Computed properties of TaWAl2N2 (P4mm)

TaWAl2N2 was derived from TaWRu2N2 (P4mm; itself made from TaMoN by substitution) by replacing Ru by Al.

The geometry is from PBEsol (420 eV cutoff) under symmetry constraints. Values from the machine-learned potential PET-OMat-S follow a separate relaxation.

Computing times, on virtual CPUs of a shared Intel Xeon (Granite Rapids) server
Method | k-points | One run
PBEsol | 14×14×5 | 42 s on 1 CPU
r2SCAN | 14×14×5 | 40 s on 1 CPU
PET-OMat-S | n/a | under 1 s on 1 CPU
One run is the wall time to compute the 6-atom cell from scratch, at fixed geometry with those k-points, plus any analysis of its bands, orbitals and charges, which differs between methods.

A machine-learned potential finds that this structure, once disturbed, distorts and gains at least 28 meV per atom. The plasma energy is the unscreened one, from the bands' slopes on the Fermi surface, which was sampled on a fine grid of its own, and not on the k-mesh. It is not the plasmon's energy, which is shifted by transitions between bands. Among metals that have been measured, Drude fits to optical data mostly come within 10% of such values for simple and noble metals. They are up to about 40% lower for transition metals and their compounds, and lower still for strongly correlated ones. The mean over directions is a root mean square. Spin-orbit coupling can matter with Ta and W: in tests on metals with 5d elements, it lowered the plasma energy by 5% typically and 17% at most. The product ρλ of resistivity and mean free path follows from the Fermi surface alone, which was sampled on a fine grid of its own, and not on the k-mesh. It assumes one mean free path λ for all electrons, and gives neither ρ nor λ by itself. The smaller it is, the less resistivity a thin film's or wire's surfaces add. As a guide to real films it is rough: among metals that have been measured, fits to resistivity against thickness match it for some, and are larger for most, at times tenfold. The mean over directions is a harmonic one, and can be far from the value in any one direction: here the values in the basal plane and along c differ by a factor of up to 1.5. Spin-orbit coupling can matter with Ta and W: in tests on W and Pt, it raised ρλ by 10 to 25%.

Formation energy (eV/atom): PBEsol gives −0.417, PET-OMat-S gives −0.362
Volume per atom (Å³): PBEsol gives 12.59, PET-OMat-S gives 12.90
Drude plasma energy (mean over directions), in eV: PBEsol gives 3.68
Resistivity times mean free path, ρλ (mean over directions), in 10⁻¹⁶ Ω m²: PBEsol gives 16.6

It has no band gap in PBEsol, and the states at the Fermi level are mainly W d, Ta d and Al p.

At 0 K, PBEsol finds no imaginary vibration at the zone centre, though PET-OMat-S finds it unstable against strain.

Tetragonal, P4mm (No. 99), with a = 2.867 Å, c = 9.191 Å
N 1a (0, 0, 0.413), 1b (1/2, 1/2, 0.588)
Al 1b (1/2, 1/2, 0.883), 1a (0, 0, 0.115)
Ta 1b (1/2, 1/2, 0.345)
W 1a (0, 0, 0.656)